Relaxed structures: KAgZn3O4

In KAgZn3O4, a fraction x of the O atoms was replaced by S. Every composition used one cell of 9 atoms with 4 of these sites, and the atoms and the lattice relaxed.

KAgZn3O4 (Cm), relaxed in r2SCAN+rVV10 (our DFT code):
{"group": "Cm", "cell": {"a": 11.855, "b": 3.274, "c": 8.42, "beta": 133.14}, "sites": [["Ag", "2a", 0.3988, 0, 0.5572], ["K", "2a", 0.4949, 0.5, 0.9931], ["O", "2a", 0.1301, 0.5, 0.8821], ["O", "2a", 0.2123, 0, 0.6298], ["O", "2a", 0.2203, 0.5, 0.3133], ["O", "2a", 0.4066, 0, 0.188], ["Zn", "2a", 0.1352, 0.5, 0.449], ["Zn", "2a", 0.1901, 0, 0.8323], ["Zn", "2a", 0.3234, 0.5, 0.2114]]}

KAgZn3O4 (Cm), relaxed in LDA (CP2K):
{"group": "Cm", "cell": {"a": 11.835, "b": 3.243, "c": 8.38, "beta": 133.86}, "sites": [["Ag", "2a", 0.3973, 0, 0.5548], ["K", "2a", 0.4944, 0.5, 0.9901], ["O", "2a", 0.1288, 0.5, 0.8809], ["O", "2a", 0.2161, 0, 0.6335], ["O", "2a", 0.2171, 0.5, 0.3098], ["O", "2a", 0.4061, 0, 0.1888], ["Zn", "2a", 0.1364, 0.5, 0.4506], ["Zn", "2a", 0.1898, 0, 0.8311], ["Zn", "2a", 0.3256, 0.5, 0.2165]]}

KAgZn3SO3 (Cm), relaxed in PBEsol (our DFT code):
{"group": "Cm", "cell": {"a": 11.668, "b": 3.462, "c": 9.065, "beta": 129.02}, "sites": [["Ag", "2a", 0.3935, 0, 0.5493], ["K", "2a", 0.0186, 0, 0.0687], ["O", "2a", 0.1899, 0, 0.5794], ["O", "2a", 0.2407, 0.5, 0.3347], ["O", "2a", 0.4254, 0, 0.234], ["S", "2a", 0.1231, 0.5, 0.877], ["Zn", "2a", 0.1373, 0, 0.7338], ["Zn", "2a", 0.1389, 0.5, 0.4464], ["Zn", "2a", 0.3442, 0.5, 0.2327]]}

KAgZn3SO3 (Cm), relaxed in r2SCAN (our DFT code):
{"group": "Cm", "cell": {"a": 11.625, "b": 3.485, "c": 9.119, "beta": 128.05}, "sites": [["Ag", "2a", 0.3927, 0, 0.5517], ["K", "2a", 0.0236, 0, 0.0746], ["O", "2a", 0.1815, 0, 0.5702], ["O", "2a", 0.2425, 0.5, 0.3372], ["O", "2a", 0.4247, 0, 0.2341], ["S", "2a", 0.1258, 0.5, 0.8769], ["Zn", "2a", 0.1356, 0.5, 0.4418], ["Zn", "2a", 0.1407, 0, 0.7363], ["Zn", "2a", 0.3446, 0.5, 0.2332]]}

KAgZn3S2O2 (Cm), unstable to distortion according to a learned potential, relaxed in PBEsol (our DFT code):
{"group": "Cm", "cell": {"a": 12.015, "b": 3.79, "c": 8.565, "beta": 130.22}, "sites": [["Ag", "2a", 0.1457, 0, 0.5177], ["K", "2a", 0.0207, 0, 0.0299], ["O", "2a", 0.0769, 0.5, 0.3124], ["O", "2a", 0.2761, 0.5, 0.183], ["S", "2a", 0.2674, 0, 0.8731], ["S", "2a", 0.4208, 0, 0.582], ["Zn", "2a", 0.1681, 0.5, 0.8798], ["Zn", "2a", 0.2779, 0.5, 0.4204], ["Zn", "2a", 0.3909, 0, 0.2577]]}

KAgZn3S2O2 (Cm), unstable to distortion according to a learned potential, relaxed in r2SCAN (our DFT code):
{"group": "Cm", "cell": {"a": 12.002, "b": 3.819, "c": 8.646, "beta": 130.03}, "sites": [["Ag", "2a", 0.3604, 0.5, 0.4827], ["K", "2a", 0.4754, 0.5, 0.9653], ["O", "2a", 0.2253, 0, 0.8194], ["O", "2a", 0.42, 0, 0.6815], ["S", "2a", 0.0795, 0.5, 0.4191], ["S", "2a", 0.231, 0.5, 0.1233], ["Zn", "2a", 0.1107, 0.5, 0.7501], ["Zn", "2a", 0.2211, 0, 0.5823], ["Zn", "2a", 0.3321, 0, 0.1202]]}

KAgZn3S2O2 (Cm), unstable to distortion according to a learned potential, relaxed in r2SCAN+rVV10 (our DFT code):
{"group": "Cm", "cell": {"a": 11.925, "b": 3.791, "c": 8.548, "beta": 129.65}, "sites": [["Ag", "2a", 0.1333, 0, 0.513], ["K", "2a", 0.0268, 0, 0.0336], ["O", "2a", 0.0787, 0.5, 0.3155], ["O", "2a", 0.2751, 0.5, 0.1818], ["S", "2a", 0.2721, 0, 0.8764], ["S", "2a", 0.422, 0, 0.5851], ["Zn", "2a", 0.1695, 0.5, 0.8794], ["Zn", "2a", 0.279, 0.5, 0.4216], ["Zn", "2a", 0.3881, 0, 0.2497]]}

KAgZn3S2O2 (Cm), unstable to distortion according to a learned potential, relaxed in LDA (CP2K):
{"group": "Cm", "cell": {"a": 11.898, "b": 3.732, "c": 8.43, "beta": 129.88}, "sites": [["Ag", "2a", 0.3606, 0.5, 0.4888], ["K", "2a", 0.4765, 0.5, 0.9701], ["O", "2a", 0.2235, 0, 0.8147], ["O", "2a", 0.4259, 0, 0.6945], ["S", "2a", 0.0771, 0.5, 0.4149], ["S", "2a", 0.23, 0.5, 0.128], ["Zn", "2a", 0.1088, 0.5, 0.7392], ["Zn", "2a", 0.2223, 0, 0.5747], ["Zn", "2a", 0.3308, 0, 0.1189]]}

KAgZn3S3O (Cm), relaxed in PBEsol (our DFT code):
{"group": "Cm", "cell": {"a": 13.183, "b": 3.692, "c": 9.181, "beta": 128.95}, "sites": [["Ag", "2a", 0.1423, 0, 0.5423], ["K", "2a", 0.4847, 0.5, 0.9775], ["O", "2a", 0.3429, 0.5, 0.2607], ["S", "2a", 0.0959, 0.5, 0.3246], ["S", "2a", 0.2475, 0, 0.8806], ["S", "2a", 0.4136, 0, 0.6403], ["Zn", "2a", 0.1213, 0.5, 0.7589], ["Zn", "2a", 0.3165, 0.5, 0.4435], ["Zn", "2a", 0.3797, 0, 0.2279]]}

KAgZn3S3O (Cm), relaxed in r2SCAN (our DFT code):
{"group": "Cm", "cell": {"a": 13.224, "b": 3.712, "c": 9.277, "beta": 128.75}, "sites": [["Ag", "2a", 0.3589, 0.5, 0.4585], ["K", "2a", 0.0126, 0, 0.022], ["O", "2a", 0.1568, 0, 0.7389], ["S", "2a", 0.0864, 0.5, 0.3619], ["S", "2a", 0.2531, 0.5, 0.1184], ["S", "2a", 0.405, 0, 0.6786], ["Zn", "2a", 0.1207, 0.5, 0.7725], ["Zn", "2a", 0.1845, 0, 0.5588], ["Zn", "2a", 0.3775, 0, 0.2344]]}

KAgZn3S4 (Cm), relaxed in PBEsol (our DFT code):
{"group": "Cm", "cell": {"a": 13.66, "b": 3.852, "c": 9.925, "beta": 133.42}, "sites": [["Ag", "2a", 0.3393, 0.5, 0.216], ["K", "2a", 0.0226, 0, 0.0207], ["S", "2a", 0.0806, 0.5, 0.8186], ["S", "2a", 0.198, 0, 0.6058], ["S", "2a", 0.2679, 0.5, 0.3802], ["S", "2a", 0.401, 0, 0.1257], ["Zn", "2a", 0.1098, 0.5, 0.4219], ["Zn", "2a", 0.178, 0, 0.8211], ["Zn", "2a", 0.3584, 0, 0.557]]}

KAgZn3S4 (Cm), relaxed in r2SCAN (our DFT code):
{"group": "Cm", "cell": {"a": 14.051, "b": 3.863, "c": 9.982, "beta": 134.26}, "sites": [["Ag", "2a", 0.1174, 0.5, 0.7749], ["K", "2a", 0.0055, 0, 0.9982], ["S", "2a", 0.0889, 0.5, 0.3825], ["S", "2a", 0.2672, 0.5, 0.187], ["S", "2a", 0.2701, 0, 0.8662], ["S", "2a", 0.3874, 0, 0.6271], ["Zn", "2a", 0.1849, 0, 0.5693], ["Zn", "2a", 0.3108, 0.5, 0.4521], ["Zn", "2a", 0.3561, 0, 0.1757]]}

KAgZn3S4 (Cm), relaxed in r2SCAN+rVV10 (our DFT code):
{"group": "Cm", "cell": {"a": 14.032, "b": 3.837, "c": 9.923, "beta": 134.5}, "sites": [["Ag", "2a", 0.1161, 0.5, 0.7697], ["K", "2a", 0.0071, 0, 0.0031], ["S", "2a", 0.0873, 0.5, 0.3779], ["S", "2a", 0.266, 0.5, 0.1866], ["S", "2a", 0.2704, 0, 0.8655], ["S", "2a", 0.3893, 0, 0.6327], ["Zn", "2a", 0.1828, 0, 0.5663], ["Zn", "2a", 0.3147, 0.5, 0.4564], ["Zn", "2a", 0.3548, 0, 0.1747]]}

KAgZn3S4 (Cm), relaxed in LDA (CP2K):
{"group": "Cm", "cell": {"a": 13.02, "b": 3.828, "c": 9.767, "beta": 131.31}, "sites": [["Ag", "2a", 0.3597, 0.5, 0.2313], ["K", "2a", 0.0538, 0, 0.0535], ["S", "2a", 0.0751, 0.5, 0.8219], ["S", "2a", 0.1763, 0, 0.584], ["S", "2a", 0.2752, 0.5, 0.3886], ["S", "2a", 0.3957, 0, 0.1027], ["Zn", "2a", 0.0939, 0.5, 0.4051], ["Zn", "2a", 0.1708, 0, 0.8157], ["Zn", "2a", 0.3549, 0, 0.5642]]}
